Relaxed structures: PbSnF4

In PbSnF4, one Sn atom in 4 was replaced by Al, In or Sb. All runs used one cell of 24 atoms, in which the atoms and the lattice relaxed.

PbSnF4 (C2221), relaxed in PBEsol (Quantum ESPRESSO):
{"group": "C222_1", "cell": {"a": 7.172, "b": 7.278, "c": 8.067}, "sites": [["F", "8c", 0.0488, 0.1849, 0.0702], ["F", "8c", 0.1941, 0.4538, 0.8032], ["Pb", "4a", 0.0355, 0.5, 0.5], ["Sn", "4b", 0, 0.0234, 0.75]]}

PbSnF4 (C2221), relaxed in r2SCAN (VASP):
{"group": "C222_1", "cell": {"a": 7.073, "b": 7.192, "c": 8.106}, "sites": [["F", "8c", 0.0535, 0.1862, 0.0761], ["F", "8c", 0.1952, 0.4514, 0.8084], ["Pb", "4a", 0.0393, 0.5, 0.5], ["Sn", "4b", 0, 0.025, 0.75]]}

Al substituting for Sn in PbSnF4 (C2221), 1 in 4, spin-polarized, relaxed in PBEsol (Quantum ESPRESSO):
{"group": "C2", "cell": {"a": 17.094, "b": 7.298, "c": 7.227, "beta": 114.03}, "sites": [["Al", "2b", 0, 0.6848, 0.5], ["F", "4c", 0.0222, 0.569, 0.3236], ["F", "4c", 0.0238, 0.1539, 0.7186], ["F", "4c", 0.0847, 0.8299, 0.619], ["F", "4c", 0.0918, 0.2874, 0.1338], ["F", "4c", 0.1444, 0.4725, 0.7224], ["F", "4c", 0.1675, 0.9314, 0.1946], ["F", "4c", 0.2159, 0.576, 0.4269], ["F", "4c", 0.225, 0.1054, 0.9144], ["Pb", "4c", 0.1176, 0.6105, 0.0931], ["Pb", "4c", 0.1274, 0.1733, 0.5923], ["Sn", "2a", 0, 0.075, 0], ["Sn", "4c", 0.2491, 0.6607, 0.7559]]}

In substituting for Sn in PbSnF4 (C2221), 1 in 4, spin-polarized, relaxed in PBEsol (Quantum ESPRESSO):
{"group": "C2", "cell": {"a": 17.486, "b": 7.281, "c": 7.173, "beta": 114.04}, "sites": [["F", "4c", 0.0245, 0.1664, 0.7192], ["F", "4c", 0.0248, 0.657, 0.2241], ["F", "4c", 0.0909, 0.2969, 0.136], ["F", "4c", 0.094, 0.8245, 0.6385], ["F", "4c", 0.1479, 0.4588, 0.7069], ["F", "4c", 0.1662, 0.9298, 0.2027], ["F", "4c", 0.2217, 0.5651, 0.4198], ["F", "4c", 0.227, 0.0939, 0.918], ["In", "2b", 0, 0.6192, 0.5], ["Pb", "4c", 0.1248, 0.1348, 0.5889], ["Pb", "4c", 0.1251, 0.6167, 0.0868], ["Sn", "2a", 0, 0.0907, 0], ["Sn", "4c", 0.2473, 0.651, 0.7444]]}

Sb substituting for Sn in PbSnF4 (C2221), 1 in 4, spin-polarized, relaxed in PBEsol (Quantum ESPRESSO) (doubtful):
{"group": "C2", "cell": {"a": 17.016, "b": 7.384, "c": 7.082, "beta": 109.55}, "sites": [["F", "4c", 0.0334, 0.0599, 0.3326], ["F", "4c", 0.0425, 0.5805, 0.8232], ["F", "4c", 0.0805, 0.4294, 0.5154], ["F", "4c", 0.0917, 0.9431, 0.0183], ["F", "4c", 0.1594, 0.8167, 0.6522], ["F", "4c", 0.1595, 0.316, 0.1512], ["F", "4c", 0.2353, 0.1673, 0.5491], ["F", "4c", 0.2368, 0.6752, 0.0518], ["Pb", "4c", 0.1219, 0.1245, 0.6635], ["Pb", "4c", 0.1242, 0.6351, 0.1692], ["Sb", "2b", 0, 0.6438, 0.5], ["Sn", "2a", 0, 0.1436, 0], ["Sn", "4c", 0.2498, 0.1086, 0.2459]]}

Sb substituting for Sn in PbSnF4 (C2221), 1 in 4, spin-polarized, relaxed in r2SCAN (VASP) (doubtful):
{"group": "C2", "cell": {"a": 17.015, "b": 7.314, "c": 7.012, "beta": 109.63}, "sites": [["F", "4c", 0.0347, 0.0513, 0.3307], ["F", "4c", 0.068, 0.4148, 0.4512], ["F", "4c", 0.0742, 0.5609, 0.8035], ["F", "4c", 0.0902, 0.9398, 0.0119], ["F", "4c", 0.1626, 0.3112, 0.1537], ["F", "4c", 0.1653, 0.8403, 0.655], ["F", "4c", 0.2387, 0.6813, 0.0524], ["F", "4c", 0.2388, 0.1736, 0.5562], ["Pb", "4c", 0.1195, 0.1431, 0.6563], ["Pb", "4c", 0.1281, 0.6301, 0.1629], ["Sb", "2b", 0, 0.6394, 0.5], ["Sn", "2a", 0, 0.1395, 0], ["Sn", "4c", 0.2435, 0.6142, 0.7483]]}
